Relaxed structures: Sr3Mn2O7

One point defect at a time was put into Sr3Mn2O7: O vacancy (site 2 of 3); O vacancy (site 3 of 3). The perfect cell has 48 atoms. Its lattice was held, and the atoms relaxed.

Sr3Mn2O7 (I4/mmm), spin-polarized, not the ground state, relaxed in r2SCAN:
{"group": "I4/mmm", "cell": {"a": 3.802, "c": 20.03}, "sites": [["Mn", "4e", 0, 0, 0.4032], ["O", "2b", 0, 0, 0.5], ["O", "4e", 0, 0, 0.3087], ["O", "8g", 0, 0.5, 0.0956], ["Sr", "2a", 0, 0, 0], ["Sr", "4e", 0, 0, 0.1831]]}

Sr3Mn2O7 (I4/mmm), spin-polarized, not the ground state, relaxed in PBEsol:
{"group": "I4/mmm", "cell": {"a": 3.782, "c": 19.879}, "sites": [["Mn", "4e", 0, 0, 0.4028], ["O", "2b", 0, 0, 0.5], ["O", "4e", 0, 0, 0.3081], ["O", "8g", 0, 0.5, 0.0955], ["Sr", "2a", 0, 0, 0], ["Sr", "4e", 0, 0, 0.1829]]}

A neutral O vacancy (site 2 of 3) in Sr3Mn2O7 (I4/mmm), 48-atom cell, spin-polarized, not the ground state, relaxed in r2SCAN:
47
Lattice="-7.603 0 0 0 7.603 0 1.9008 1.9008 -10.0152" pbc="T T T"
Sr -5.688 1.915 -9.988
Sr -1.914 1.912 -9.989
O -3.815 3.788 -10.003
Sr -5.691 5.689 -9.989
O 0.023 7.626 -9.929
O -3.802 1.9 -8.072
O 0 1.906 -8.05
O -5.703 3.801 -8.072
Mn -3.802 3.801 -8.05
O -1.9 3.806 -8.121
Mn 0 3.8 -8.065
O -3.797 5.703 -8.121
O -0.006 5.695 -8.114
O -5.697 7.603 -8.05
Mn -3.803 7.603 -8.065
O -1.908 7.597 -8.114
Mn 0.002 7.605 -8.044
Sr -1.895 5.708 -6.474
Sr -5.705 1.898 -6.359
Sr -1.897 1.894 -6.337
Sr -5.709 5.706 -6.337
O -3.769 3.834 -6.142
O -0.033 3.836 -6.145
O -3.767 7.57 -6.145
O -0.043 7.56 -6.094
O -1.907 1.913 -3.857
O -5.69 5.696 -3.857
O -5.696 1.907 -3.842
Sr -3.886 3.717 -3.654
Sr 0.085 3.715 -3.657
Sr -3.888 7.688 -3.657
Sr 0.086 7.689 -3.653
O -0.028 5.7 -2.076
O -1.903 7.575 -2.076
Mn -1.9 1.899 -1.953
O -1.902 3.829 -2.048
Mn -5.704 5.703 -1.953
O -3.774 5.701 -2.048
Mn -5.704 1.899 -1.879
O -3.802 1.901 -1.895
O 0 1.904 -1.907
O -5.702 3.801 -1.895
O -5.699 7.603 -1.907
Mn -1.898 5.705 -1.8
O -1.889 1.879 -0.025
Sr -3.813 3.79 -0.002
O -5.724 5.714 -0.025

A neutral O vacancy (site 2 of 3) in Sr3Mn2O7 (I4/mmm), 48-atom cell, spin-polarized, not the ground state, relaxed in PBEsol:
47
Lattice="-7.5642 0 0 0 7.5642 0 1.8911 1.8911 -9.9394" pbc="T T T"
Sr -5.651 1.913 -9.907
Sr -1.912 1.909 -9.91
O -3.793 3.771 -9.924
Sr -5.655 5.652 -9.91
O 0.032 7.596 -9.88
O -1.891 3.788 -8.059
O -3.777 5.673 -8.059
O -0.007 5.669 -8.068
O -1.896 7.557 -8.068
O -3.782 1.891 -8.012
O 0 1.894 -7.989
O -5.674 3.782 -8.012
Mn -3.782 3.782 -7.978
Mn 0 3.782 -7.993
O -5.67 7.564 -7.989
Mn -3.783 7.564 -7.993
Mn 0.001 7.565 -7.959
Sr -1.888 5.676 -6.431
Sr -5.672 1.892 -6.314
Sr -1.891 1.887 -6.29
Sr -5.677 5.673 -6.29
O -3.75 3.815 -6.084
O -0.032 3.821 -6.091
O -3.743 7.532 -6.091
O -0.048 7.516 -6.043
O -5.668 1.896 -3.824
O -1.895 1.906 -3.835
O -5.658 5.669 -3.835
Sr -3.866 3.698 -3.621
Sr 0.084 3.695 -3.625
Sr -3.869 7.648 -3.625
Sr 0.087 7.651 -3.62
O -0.04 5.67 -2.082
O -1.894 7.524 -2.082
O -1.893 3.82 -2.04
O -3.744 5.671 -2.04
Mn -5.675 1.89 -1.871
O -3.783 1.89 -1.879
Mn -1.89 1.888 -1.938
O 0.001 1.893 -1.887
O -5.674 3.781 -1.879
Mn -5.676 5.674 -1.938
O -5.671 7.565 -1.887
Mn -1.887 5.677 -1.758
O -1.881 1.861 -0.029
Sr -3.801 3.763 -0.002
O -5.703 5.683 -0.029

A neutral O vacancy (site 3 of 3) in Sr3Mn2O7 (I4/mmm), 48-atom cell, spin-polarized, not the ground state, relaxed in r2SCAN:
47
Lattice="-7.603 0 0 0 7.603 0 1.9008 1.9008 -10.0152" pbc="T T T"
O -3.629 3.802 -9.97
O -0.177 3.807 -9.965
O 0.02 7.598 -10.01
O -3.688 1.927 -8.097
O -0.113 1.927 -8.097
O -5.703 3.799 -8.097
Mn -3.86 3.801 -8.098
Mn 0.059 3.802 -8.096
O -3.692 5.676 -8.094
O -0.11 5.677 -8.093
O -5.702 7.606 -8.091
Mn -3.782 7.604 -8.089
O -1.901 7.602 -8.098
Mn -0.019 7.603 -8.088
Sr -1.896 1.834 -6.28
Sr -5.708 1.865 -6.342
Sr -5.705 5.739 -6.345
Sr -1.899 5.767 -6.283
O -3.662 3.797 -6.211
O -0.139 3.8 -6.212
O -3.812 7.608 -6.162
O 0.011 7.604 -6.163
O -5.702 5.693 -3.864
O -5.75 1.909 -3.845
O -1.852 1.887 -3.818
O -1.901 5.717 -3.838
Sr -3.792 3.804 -3.68
Sr -0.009 3.793 -3.667
Sr -3.808 7.601 -3.659
Sr 0.006 7.613 -3.646
O -3.803 1.905 -1.987
Mn -5.708 5.698 -1.965
Mn -1.895 5.704 -1.955
Mn -5.695 1.905 -1.94
Mn -1.908 1.899 -1.931
O -5.71 3.801 -1.917
O -1.894 3.802 -1.918
O -3.803 5.699 -1.924
O 0.001 5.701 -1.922
O -5.707 7.603 -1.918
O -1.896 7.603 -1.895
O 0.001 1.901 -1.787
Sr -3.802 3.872 -0.071
Sr -3.803 7.532 -0.068
Sr 0.001 3.842 -0.027
O -5.722 5.702 0
Sr 0.003 7.562 -0.025

A neutral O vacancy (site 3 of 3) in Sr3Mn2O7 (I4/mmm), 48-atom cell, spin-polarized, not the ground state, relaxed in PBEsol:
47
Lattice="-7.5642 0 0 0 7.5642 0 1.8911 1.8911 -9.9394" pbc="T T T"
O -3.591 3.782 -9.894
O -0.196 3.788 -9.889
O 0.027 7.558 -9.933
O -3.661 1.917 -8.035
O -0.12 1.917 -8.034
O -5.674 3.779 -8.04
Mn -3.839 3.781 -8.035
Mn 0.056 3.782 -8.034
O -3.667 5.647 -8.032
O -0.115 5.647 -8.03
O -5.673 7.568 -8.025
Mn -3.764 7.566 -8.022
O -1.891 7.563 -8.039
Mn -0.018 7.564 -8.021
Sr -5.679 1.858 -6.297
Sr -5.676 5.707 -6.302
Sr -1.886 1.828 -6.237
O -3.646 3.777 -6.157
O -0.135 3.781 -6.157
Sr -1.889 5.734 -6.242
O -3.793 7.57 -6.107
O 0.011 7.565 -6.107
O -5.729 1.9 -3.824
O -1.834 1.877 -3.797
O -5.671 5.663 -3.845
O -1.892 5.688 -3.818
Sr -3.773 3.786 -3.65
Sr -0.009 3.774 -3.638
Sr -3.788 7.56 -3.63
Sr 0.006 7.574 -3.617
O -3.784 1.896 -1.986
Mn -5.678 5.669 -1.959
Mn -5.668 1.895 -1.932
Mn -1.896 1.89 -1.921
O -5.683 3.782 -1.9
O -1.882 3.782 -1.902
O -3.783 5.67 -1.906
Mn -1.885 5.675 -1.948
O 0.001 5.672 -1.909
O -5.679 7.564 -1.902
O -1.885 7.565 -1.877
O 0.001 1.891 -1.752
Sr -3.783 3.853 -0.069
Sr -3.784 7.493 -0.066
Sr 0.001 3.827 -0.027
O -5.7 5.673 0.001
Sr 0.003 7.518 -0.025
